Relaxed structures: AgCu2AuSn2

Films of AgCu2AuSn2 with (100) faces were cut to different thicknesses. Each has the bulk's composition, and bare surfaces. The in-plane lattice was held at the bulk's, and all atoms relaxed.

The (100) surface of AgCu2AuSn2 (I4mm), 4.2 Å film, relaxed in PBE (GPAW):
12
Lattice="12.8196 0 0 0 4.2056 0 0 0 15.1026" pbc="T T F"
Sn 11.142 2.103 5.508
Sn 1.862 2.103 5.926
Cu 0.11 0 6.286
Ag 8.584 2.103 7.165
Au 10.505 0 7.341
Cu 6.256 0 7.428
Cu 12.666 2.103 7.675
Au 4.096 2.103 7.762
Ag 2.174 0 7.938
Cu 6.519 2.103 8.816
Sn 8.272 0 9.176
Sn 4.732 0 9.595

The (100) surface of AgCu2AuSn2 (I4mm), 6.3 Å film, relaxed in PBE (GPAW):
18
Lattice="12.8196 0 0 0 4.2056 0 0 0 17.2051" pbc="T T F"
Cu 0.037 0 6.525
Sn 1.848 2.103 6.473
Ag 8.117 2.103 6.527
Sn 10.967 2.103 6.542
Au 4.672 2.103 6.656
Cu 6.378 0 6.895
Ag 1.65 0 8.603
Sn 4.325 0 8.603
Sn 8.454 0 8.603
Au 11.166 0 8.603
Cu 0.025 2.103 8.603
Cu 6.489 2.103 8.603
Cu 6.378 0 10.31
Au 4.672 2.103 10.549
Cu 0.037 0 10.68
Sn 1.848 2.103 10.732
Ag 8.117 2.103 10.678
Sn 10.967 2.103 10.663

The (100) surface of AgCu2AuSn2 (I4mm), 8.4 Å film, relaxed in PBE (GPAW):
24
Lattice="12.8196 0 0 0 4.2056 0 0 0 19.3077" pbc="T T F"
Cu 0.054 0 6.423
Sn 1.763 2.103 6.377
Sn 11.075 2.103 6.415
Ag 8.182 2.103 6.576
Au 4.554 2.103 6.736
Cu 6.332 0 7.003
Ag 1.654 0 8.534
Au 11.198 0 8.493
Cu 6.443 2.103 8.585
Sn 8.437 0 8.695
Cu 0.042 2.103 8.714
Sn 4.364 0 8.842
Sn 10.774 2.103 10.466
Cu 6.452 0 10.594
Sn 2.027 2.103 10.613
Cu 0.033 0 10.722
Au 4.788 2.103 10.815
Ag 8.063 2.103 10.773
Cu 12.741 2.103 12.305
Au 10.964 0 12.572
Ag 1.772 0 12.732
Sn 4.665 0 12.893
Sn 8.173 0 12.931
Cu 6.464 2.103 12.885
